Computed properties of ScAl4Sb4P (I-4)

This crystal was modelled from GaAl4As5 (I-4; itself made from AlAs by substitution) by replacing Ga by Sc, then replacing As by P, then replacing 80% of the P by Sb in an ordered pattern.

Method
Our DFT code relaxed the cell in PBEsol, with our DFT code's soft PAW datasets, plane waves to 420 eV, Gaussian smearing of 0.02 eV. That geometry also served for G0W0@r2SCAN (VASP). A copy was also relaxed with r2SCAN (our DFT code).

Computing times, on virtual CPUs of a shared AMD EPYC server
Method | k-points | One run
PBEsol (our DFT code) | 6×6×6 | 60 s on 1 CPU
r2SCAN (our DFT code) | 6×6×6 | 56 s on 1 CPU
HISS (our DFT code) | 3×3×3 | 74 s on 1 CPU
HSE06 (our DFT code) | 3×3×3 | 68 s on 1 CPU
G0W0@r2SCAN (VASP) | 3×3×3 | not given
evGW0@r2SCAN (VASP) | 2×2×2 | not given
One run is the wall time to compute the 10-atom cell from scratch, at fixed geometry with those k-points, plus any analysis of its bands, orbitals and charges, which differs between methods.

The G0W0@r2SCAN k-mesh misses a band edge, which was reached by a step of 0.15 eV along the PBEsol bands. Spin-orbit coupling is left out of the properties listed below, though the crystal holds Sb. The formation energy's elemental references include orthorhombic P.

Structure
data_ScAl4Sb4P
_symmetry_space_group_name_H-M 'I-4'
_symmetry_Int_Tables_number 82
_cell_length_a 9.57
_cell_length_b 9.57
_cell_length_c 6.147
_cell_angle_alpha 90
_cell_angle_beta 90
_cell_angle_gamma 90
loop_
_atom_site_label
_atom_site_fract_x
_atom_site_fract_y
_atom_site_fract_z
Al1 0.319 0.4051 0.2261
Sc1 0.5 0 0.25
P1 0 0 0.5
Sb1 0.1036 0.2864 0.0182

Properties
Property | Method and value
Band gap (eV) | PBEsol gives 1.25, G0W0@r2SCAN gives 2.09, r2SCAN gives 1.61
Formation energy (eV/atom) | PBEsol gives −0.208, r2SCAN gives −0.374
Volume per atom (Å³) | PBEsol gives 28.15, r2SCAN gives 28.55
Mean static permittivity | PBEsol gives 13.9, r2SCAN gives 12.1

In PBEsol the gap is indirect; the valence edge is mainly Sb p and Sc d. The self-consistent evGW0@r2SCAN in the program VASP gives a band gap of 1.83 eV.

Stability
At 0 K, PBEsol finds no imaginary vibration at the zone centre. Its PBEsol energy of mixing from ScAl4P5 and ScAl4Sb5 in the I-4 structure is +29 meV/atom.